Relaxed structures: Mo3SSe5

In a sheet of Mo3SSe5, every Mo atom was replaced by Ti, Sn or W. Each began in the structure of Mo3SSe5, and the atoms and the in-plane lattice relaxed within its symmetry.

A sheet of Mo3SSe5, relaxed in PBE:
9
Lattice="8.717 0.0001 0 -0.6235 3.2374 0 0 0 16.4005" pbc="T T F"
Se 0.649 1.804 6.503
Se 6.195 2.872 6.496
S 3.74 0.72 6.687
Mo 1.893 0.364 8.19
Mo 7.469 1.438 8.165
Mo 4.336 2.514 8.197
Se 6.229 2.878 9.845
Se 3.736 0.72 9.9
Se 0.619 1.798 9.851

A sheet of Ti3SSe5, relaxed in PBE:
9
Lattice="9.1657 -0.0028 0 -0.6567 3.4097 0 0 0 16.3526" pbc="T T F"
Se 6.522 3.024 6.49
Se 0.705 1.904 6.585
S 3.915 0.754 6.726
Ti 7.854 1.513 8.109
Ti 4.553 2.645 8.087
Ti 1.989 0.383 8.254
Se 6.538 3.027 9.729
Se 3.95 0.761 9.837
Se 0.627 1.889 9.828

A sheet of Sn3SSe5, relaxed in PBE:
9
Lattice="10.1533 -0.0018 0 -0.7269 3.7745 0 0 0 16.4683" pbc="T T F"
Se 2.218 2.384 6.615
Se 8.667 3.627 6.603
S 5.796 1.116 6.805
Sn 1.452 0.28 8.197
Sn 7.954 1.532 8.215
Sn 4.371 2.799 8.258
Se 3.609 0.695 9.836
Se -0.002 1.957 9.794
Se 6.541 3.217 9.843

A sheet of W3SSe5, relaxed in PBE:
9
Lattice="8.7186 0 0 -0.6237 3.2382 0 0 0 16.4275" pbc="T T F"
Se 0.65 1.804 6.51
Se 6.195 2.872 6.503
S 3.74 0.72 6.695
W 1.892 0.364 8.207
W 7.472 1.439 8.181
W 4.336 2.514 8.214
Se 3.737 0.72 9.925
Se 0.618 1.798 9.878
Se 6.23 2.879 9.869

A sheet of Ti3SSe5, held on the lattice of Mo3SSe5, relaxed in PBE:
9
Lattice="8.716 -0.0006 0 -0.6237 3.2384 0 0 0 16.4005" pbc="T T F"
Se 6.186 2.871 6.449
Se 0.675 1.809 6.543
S 3.726 0.718 6.724
Ti 7.473 1.439 8.096
Ti 4.339 2.515 8.143
Ti 1.889 0.364 8.28
Se 6.232 2.88 9.788
Se 3.751 0.722 9.924
Se 0.588 1.793 9.888
